Relaxed structures: Ni5AgIn9

The amount of Cd in Ni5AgIn9 was varied, by putting it in place of one In atom (next to 1 Ag, 6 In and 4 Ni) in cells of 30 and 15 atoms. In each cell the atoms and the lattice relaxed.

Cd substituting for In (next to 1 Ag, 6 In and 4 Ni) in Ni5AgIn9 (P31m), 5.56% Cd, relaxed in r2SCAN:
30
Lattice="7.6496 0 -0.0045 -3.8248 6.634 0.0022 -0.0062 0 10.8015" pbc="T T T"
In 2.621 0 0.089
In -1.308 2.291 0.104
In 2.517 4.343 0.101
Ni 5.145 0 0.697
Ni 1.254 2.17 0.752
Ni -2.57 4.464 0.754
In 7.604 0 1.9
In 3.848 2.158 1.907
In 0.023 4.476 1.909
In 1.323 2.314 3.448
In 5.148 4.32 3.446
Cd 5.005 0 3.477
Ag 0.024 0 4.585
Ni 3.791 2.261 4.636
Ni -0.034 4.373 4.638
In 2.667 0 5.431
In 6.31 2.252 5.459
In 2.485 4.382 5.461
Ni 1.255 2.173 6.144
Ni -2.57 4.461 6.146
Ni 5.147 0 6.204
In 0.019 0 7.296
In 3.811 2.218 7.283
In -0.014 4.416 7.286
In 4.979 0 8.857
In 1.325 2.313 8.866
In 5.15 4.321 8.864
Ag -0.006 0 9.983
Ni 3.819 2.215 10.027
Ni -0.006 4.419 10.029

Cd substituting for In (next to 1 Ag, 6 In and 4 Ni) in Ni5AgIn9 (P31m), 5.56% Cd, relaxed in PBEsol:
30
Lattice="7.6041 0 -0.0041 -3.8021 6.5952 0.002 -0.0056 0 10.7414" pbc="T T T"
In 2.607 0 0.081
In -1.301 2.278 0.102
In 2.501 4.317 0.1
Ni 5.117 0 0.693
Ni 1.245 2.154 0.746
Ni -2.557 4.441 0.748
In 7.558 0 1.9
In 3.824 2.14 1.901
In 0.022 4.455 1.903
In 1.312 2.299 3.425
In 5.114 4.296 3.423
Cd 4.982 0 3.457
Ag 0.023 0 4.57
Ni 3.77 2.246 4.611
Ni -0.032 4.349 4.613
In 2.653 0 5.39
In 6.273 2.24 5.425
In 2.471 4.356 5.427
Ni 1.246 2.157 6.105
Ni -2.556 4.438 6.107
Ni 5.119 0 6.165
In 3.788 2.202 7.246
In -0.014 4.393 7.248
In 0.022 0 7.265
In 4.956 0 8.805
In 1.314 2.298 8.814
In 5.116 4.297 8.812
Ag 7.597 0 9.934
Ni 3.797 2.202 9.974
Ni -0.005 4.393 9.976

Cd substituting for In (next to 1 Ag, 6 In and 4 Ni) in Ni5AgIn9 (P31m), 5.56% Cd, relaxed in r2SCAN+rVV10:
30
Lattice="7.609 0 -0.0045 -3.8045 6.599 0.0022 -0.0062 0 10.7566" pbc="T T T"
In 2.607 0 0.086
In -1.301 2.278 0.102
In 2.504 4.321 0.1
Ni 5.118 0 0.697
Ni 1.248 2.159 0.751
Ni -2.557 4.44 0.753
In 7.565 0 1.894
In 3.827 2.146 1.9
In 0.022 4.453 1.902
In 1.315 2.301 3.434
In 5.119 4.298 3.431
Cd 4.981 0 3.462
Ag 0.023 0 4.567
Ni 3.772 2.248 4.615
Ni -0.033 4.351 4.617
In 2.652 0 5.405
In 6.277 2.24 5.435
In 2.473 4.359 5.437
Ni 1.248 2.162 6.12
Ni -2.557 4.437 6.122
Ni 5.119 0 6.177
In 0.019 0 7.268
In 3.791 2.205 7.254
In -0.014 4.394 7.256
In 4.955 0 8.82
In 1.317 2.3 8.829
In 5.121 4.299 8.827
Ag 7.602 0 9.938
Ni 3.799 2.203 9.984
Ni -0.006 4.396 9.986

Cd substituting for In (next to 1 Ag, 6 In and 4 Ni) in Ni5AgIn9 (P31m), 5.56% Cd, relaxed in HSE06:
30
Lattice="7.6425 0 -0.0045 -3.8213 6.6277 0.0023 -0.0062 0 10.8468" pbc="T T T"
In 2.632 0 0.086
In -1.313 2.297 0.107
In 2.509 4.331 0.105
Ni 5.151 0 0.698
Ni 1.249 2.159 0.758
Ni -2.572 4.469 0.76
In 7.605 0 1.918
In 3.839 2.158 1.905
In 0.018 4.469 1.907
Cd 5.004 0 3.489
In 1.321 2.317 3.464
In 5.143 4.311 3.462
Ag 0.025 0 4.62
Ni 3.786 2.263 4.645
Ni -0.036 4.365 4.647
In 2.678 0 5.449
In 6.298 2.258 5.485
In 2.476 4.369 5.488
Ni 5.152 0 6.241
Ni 1.249 2.162 6.174
Ni -2.572 4.466 6.176
In 0.022 0 7.338
In 3.805 2.214 7.304
In -0.016 4.414 7.306
In 4.974 0 8.896
In 1.324 2.315 8.905
In 5.145 4.313 8.903
Ag -0.005 0 10.039
Ni 3.815 2.214 10.057
Ni -0.006 4.413 10.06

Cd substituting for In (next to 1 Ag, 6 In and 4 Ni) in Ni5AgIn9 (P31m), 11.1% Cd, relaxed in r2SCAN:
15
Lattice="0.0063 0 -5.4063 3.8163 -6.6319 -0.0046 -7.6326 0 0.0092" pbc="T T T"
In -4.969 0 -5.368
In 2.496 -4.368 -5.33
In -1.32 -2.264 -5.325
Ni -2.554 -4.465 -4.659
Ni -6.37 -2.167 -4.654
Ni -2.485 0 -4.652
In 0.017 -4.47 -3.497
In -3.8 -2.162 -3.492
In -0.016 0 -3.497
In 1.321 -2.317 -1.954
In -2.496 -4.314 -1.949
Cd -2.634 0 -1.929
Ni -0.027 -4.373 -0.755
Ni -3.843 -2.259 -0.751
Ag -7.61 0 -0.802

Cd substituting for In (next to 1 Ag, 6 In and 4 Ni) in Ni5AgIn9 (P31m), 11.1% Cd, relaxed in PBEsol:
15
Lattice="0.0055 0 -5.3726 3.7948 -6.5931 -0.004 -7.5895 0 0.0079" pbc="T T T"
In 2.482 -4.341 -5.297
In -1.312 -2.252 -5.293
In -4.943 0 -5.349
Ni -2.541 -4.442 -4.633
Ni -6.336 -2.151 -4.629
Ni -2.47 0 -4.626
In 0.015 -4.451 -3.471
In -3.779 -2.142 -3.467
In -0.018 0 -3.465
In -2.486 -4.29 -1.941
In 1.309 -2.303 -1.945
Cd -2.612 0 -1.918
Ag -7.569 0 -0.787
Ni -0.025 -4.35 -0.75
Ni -3.819 -2.243 -0.746

Cd substituting for In (next to 1 Ag, 6 In and 4 Ni) in Ni5AgIn9 (P31m), 11.1% Cd, relaxed in r2SCAN+rVV10:
15
Lattice="0.0062 0 -5.3831 3.7964 -6.5966 -0.0045 -7.5927 0 0.009" pbc="T T T"
In 2.484 -4.345 -5.308
In -1.312 -2.252 -5.303
In -4.945 0 -5.349
Ni -2.541 -4.441 -4.637
Ni -6.337 -2.156 -4.632
Ni -2.472 0 -4.632
In 0.016 -4.448 -3.481
In -3.78 -2.149 -3.477
In -0.015 0 -3.48
In -2.484 -4.292 -1.941
In 1.312 -2.304 -1.946
Cd -2.618 0 -1.921
Ni -0.026 -4.352 -0.754
Ag -7.572 0 -0.798
Ni -3.822 -2.245 -0.75

Cd substituting for In (next to 1 Ag, 6 In and 4 Ni) in Ni5AgIn9 (P31m), 11.1% Cd, relaxed in HSE06:
15
Lattice="0.0066 0 -5.4293 3.8146 -6.6276 -0.0048 -7.6292 0 0.0096" pbc="T T T"
In -4.952 0 -5.397
In 2.489 -4.357 -5.348
In -1.326 -2.271 -5.343
Ni -2.557 -4.472 -4.675
Ni -6.371 -2.155 -4.67
Ni -2.472 0 -4.668
In 0.011 -4.466 -3.524
In -3.803 -2.162 -3.519
In -0.007 0 -3.502
In -2.495 -4.307 -1.954
In 1.32 -2.321 -1.959
Cd -2.629 0 -1.938
Ni -0.029 -4.366 -0.77
Ni -3.844 -2.261 -0.765
Ag -7.605 0 -0.791
